Relaxed structures: Fe3Co2Mn

Biaxial strain was applied to Fe3Co2Mn in the (001) plane. Positive strain is tensile. The atoms and the rest of the lattice relaxed, so that the only stress is the imposed one.

Fe3Co2Mn (P4/mmm), -1% biaxial strain in the (001) plane, spin-polarized, relaxed in PBE (VASP):
{"group": "P4/mmm", "cell": {"a": 2.803, "c": 8.635}, "sites": [["Co", "2h", 0.5, 0.5, 0.1663], ["Fe", "1a", 0, 0, 0], ["Fe", "2g", 0, 0, 0.3346], ["Mn", "1d", 0.5, 0.5, 0.5]]}

Fe3Co2Mn (P4/mmm), -2% biaxial strain in the (001) plane, spin-polarized, relaxed in PBE (VASP):
{"group": "P4/mmm", "cell": {"a": 2.774, "c": 8.747}, "sites": [["Co", "2h", 0.5, 0.5, 0.1662], ["Fe", "1a", 0, 0, 0], ["Fe", "2g", 0, 0, 0.3345], ["Mn", "1d", 0.5, 0.5, 0.5]]}

Fe3Co2Mn (P4/mmm), -3% biaxial strain in the (001) plane, spin-polarized, relaxed in PBE (VASP):
{"group": "P4/mmm", "cell": {"a": 2.746, "c": 8.871}, "sites": [["Co", "2h", 0.5, 0.5, 0.1664], ["Fe", "1a", 0, 0, 0], ["Fe", "2g", 0, 0, 0.3344], ["Mn", "1d", 0.5, 0.5, 0.5]]}

Fe3Co2Mn (P4/mmm), -3% biaxial strain in the (001) plane, other dimensions held, spin-polarized, relaxed in PBE (VASP):
{"group": "P4/mmm", "cell": {"a": 2.746, "c": 8.535}, "sites": [["Co", "2h", 0.5, 0.5, 0.1661], ["Fe", "1a", 0, 0, 0], ["Fe", "2g", 0, 0, 0.3344], ["Mn", "1d", 0.5, 0.5, 0.5]]}
